Relaxed structures: Pb3HfTi2O9

In Pb3HfTi2O9, every Ti atom was replaced by Zr, Nb or Sn. Each began in the structure of Pb3HfTi2O9, and the atoms and the lattice relaxed within its symmetry.

Pb3HfNb2O9 (P4/mmm), held on the lattice of Pb3HfTi2O9, relaxed in PBE (VASP):
{"group": "P4/mmm", "cell": {"a": 4.051, "c": 12.024}, "sites": [["Hf", "1d", 0.5, 0.5, 0.5], ["Nb", "2h", 0.5, 0.5, 0.1642], ["O", "1c", 0.5, 0.5, 0], ["O", "2e", 0, 0.5, 0.5], ["O", "2h", 0.5, 0.5, 0.3304], ["O", "4i", 0, 0.5, 0.1639], ["Pb", "1a", 0, 0, 0], ["Pb", "2g", 0, 0, 0.3341]]}
